Computed properties of PbCuO2 (P4/nmm)

PbCuO2 was modelled from SnGeO2 (C2/m; itself made from SnO by substitution) by replacing Sn by Pb, then replacing Pb by Cu, then replacing Cu by Pb, then replacing Ge by Cu.

The geometry is from rev-vdW-DF2 (VASP, 520 eV cutoff) under symmetry constraints.

Computing times, on virtual CPUs of a shared server
Method | k-points | One run
rev-vdW-DF2 (VASP) | 10×10×4 | 3 min on 2 CPUs
LAK (VASP) | 10×10×4 | 12 min on 2 CPUs
One run is the wall time to compute the 8-atom cell from scratch, at fixed geometry with those k-points, plus any analysis of its bands, orbitals and charges, which differs between methods.

A machine-learned potential finds that this structure, once disturbed, distorts and gains at least 18 meV per atom. The density of states is a broadened average over interpolated bands, and can be 20% or more from the value at the Fermi level itself.

The crystal is tetragonal (P4/nmm). Its primitive cell in POSCAR format:
PbCuO2
1.0
2.7308 -2.7308 0
2.7308 2.7308 0
0 0 8.537
O Cu Pb
4 2 2
Direct
0.75 0.25 0.3154
0.25 0.75 0.6846
0.75 0.25 0.6846
0.25 0.75 0.3154
0.75 0.75 0.3589
0.25 0.25 0.6411
0.75 0.75 0.8353
0.25 0.25 0.1647

Property | rev-vdW-DF2
Formation energy (eV/atom) | −0.870
Volume per atom (Å³) | 15.92
Density of states at E_F (states/eV per atom) | 0.26

It has no band gap in rev-vdW-DF2, and the states at the Fermi level are mainly Cu d and O p.